Relaxed structures: NbMoN2

The amount of Se in NbMoN2 was varied, by putting it in place of one N atom (site 2 of 4) in cells of 32 and 8 atoms. In each cell the atoms and the lattice relaxed.

Se substituting for N (site 2 of 4) in NbMoN2 (P3m1), 6.25% Se, relaxed in PBE (GPAW):
{"group": "P3m1", "cell": {"a": 5.877, "c": 11.653}, "sites": [["Mo", "1c", "2/3", "1/3", 0.0004], ["Mo", "1c", "2/3", "1/3", 0.7532], ["Mo", "3d", 0.157, 0.314, 0.0011], ["Mo", "3d", 0.1796, 0.3592, 0.7628], ["N", "1a", 0, 0, 0.873], ["N", "1b", "1/3", "2/3", 0.1183], ["N", "1b", "1/3", "2/3", 0.3603], ["N", "3d", 0.002, 0.501, 0.6353], ["N", "3d", 0.3328, 0.1664, 0.1249], ["N", "3d", 0.3354, 0.1677, 0.3676], ["N", "3d", 0.5027, 0.0054, 0.8797], ["Nb", "1c", "2/3", "1/3", 0.2458], ["Nb", "1c", "2/3", "1/3", 0.4995], ["Nb", "3d", 0.1662, 0.3324, 0.2443], ["Nb", "3d", 0.1794, 0.3588, 0.4909], ["Se", "1a", 0, 0, 0.6302]]}

Se substituting for N (site 2 of 4) in NbMoN2 (P3m1), 25% Se, relaxed in PBE (GPAW):
8
Lattice="2.9768 0 0 -1.4884 2.578 0 0 0 12.4983" pbc="T T T"
Mo 0 0 0.108
N 0 1.719 1.539
Nb 0 0 2.932
N 0 1.719 4.354
Nb 0 0 5.798
Se 1.488 0.859 7.935
Mo 0 0 9.872
N 1.488 0.859 11.206
